Relaxed structures: MgSnO2I2

Sheets with different numbers of (001) layers were taken from layered MgSnO2I2, stacked as in the bulk. Indices refer to the conventional cell of the ordered crystal (Pmm2). Each sheet stands free in vacuum, and its atoms and in-plane lattice relaxed.

A sheet of MgSnO2I2 (Pmm2), 1 layer, relaxed in PBE+D3(BJ) (VASP):
6
Lattice="3.6232 0 0 0 4.0252 0 0 0 19.1806" pbc="T T F"
I 1.812 2.013 6.416
Sn 0 2.013 8.729
O 0 0 9.301
O 1.812 2.013 9.888
Mg 1.812 0 10.523
I 0 0 12.751

A sheet of MgSnO2I2 (Pmm2), 2 layers, relaxed in PBE+D3(BJ) (VASP):
12
Lattice="3.6663 0 0 0 4.0017 0 0 0 28.1895" pbc="T T F"
I 1.833 2.001 6.378
Sn 0 2.001 8.685
O 0 0 9.275
O 1.833 2.001 9.831
Mg 1.833 0 10.475
I 0 0 12.667
I 1.833 2.001 15.54
Sn 0 2.001 17.778
O 0 0 18.351
O 1.833 2.001 18.923
Mg 1.833 0 19.588
I 0 0 21.779
